Computed properties of BaSrAu2P2 (P-3m1)

BaSrAu2P2 was derived from BaSrAg2P2 (P-3m1) by replacing Ag by Au.

Method
Our DFT code relaxed the cell in r2SCAN, with our DFT code's soft PAW datasets, plane waves to 500 eV, Gaussian smearing of 0.1 eV. A copy was also relaxed with the hybrid HSE06 (our DFT code), PBEsol (our DFT code) and the machine-learned potential PET-OMAD-S.

Computing times, on virtual CPUs of a shared AMD EPYC server
Method | k-points | One run
r2SCAN (our DFT code) | 7×7×3 | 37 s on 1 CPU
r2SCAN (VASP) | 7×7×3 | not given
PBEsol (our DFT code) | 7×7×3 | 22 s on 1 CPU
LMBJ (VASP) | 7×7×3 | not given
r2SCAN+D4+SOC (our DFT code) | 7×7×3 | 56 s on 1 CPU
HSE06 (our DFT code) | 7×7×3 | 57 s on 2 CPUs
PET-OMAD-S | n/a | under 1 s on 1 CPU
One run is the wall time to compute the 6-atom cell from scratch, at fixed geometry with those k-points, plus any analysis of its bands, orbitals and charges, which differs between methods.

The formation energy's elemental references include orthorhombic P.

Structure
Trigonal, P-3m1 (No. 164), with a = 4.389 Å, c = 8.787 Å
P 2d (2/3, 1/3, 0.260)
Sr 1b (0, 0, 1/2)
Au 2d (1/3, 2/3, 0.264)
Ba 1a (0, 0, 0)

Stability
At 0 K, r2SCAN finds no imaginary vibration at the zone centre.

Properties
Property | r2SCAN | HSE06 | PBEsol | PET-OMAD-S
Formation energy (eV/atom) | −1.047 | −0.975 | −0.944 | −0.923
Volume per atom (Å³) | 24.43 | 24.34 | 23.58 | 23.64
Bulk modulus (GPa) | n/a | 65 | 69 | 66
Shear modulus (GPa) | n/a | 40 | 39 | 40
Debye temperature from elasticity (K) | n/a | 259 | 254 | 257
Highest TO phonon at Γ (cm⁻¹) | 193 | 200 | 219 | 221

It has no band gap in r2SCAN. It has none in HSE06 either. VdW-DF2 in the program VASP disagrees on the volume per atom, giving 27.10 Å³. The hybrid r2SCANh in the program VASP has no result, as it ends with partly filled bands, in which exact exchange at long range can trap a run. The hybrid r2SCANh in our DFT code has no result, as it ends with partly filled bands, in which exact exchange at long range can trap a run.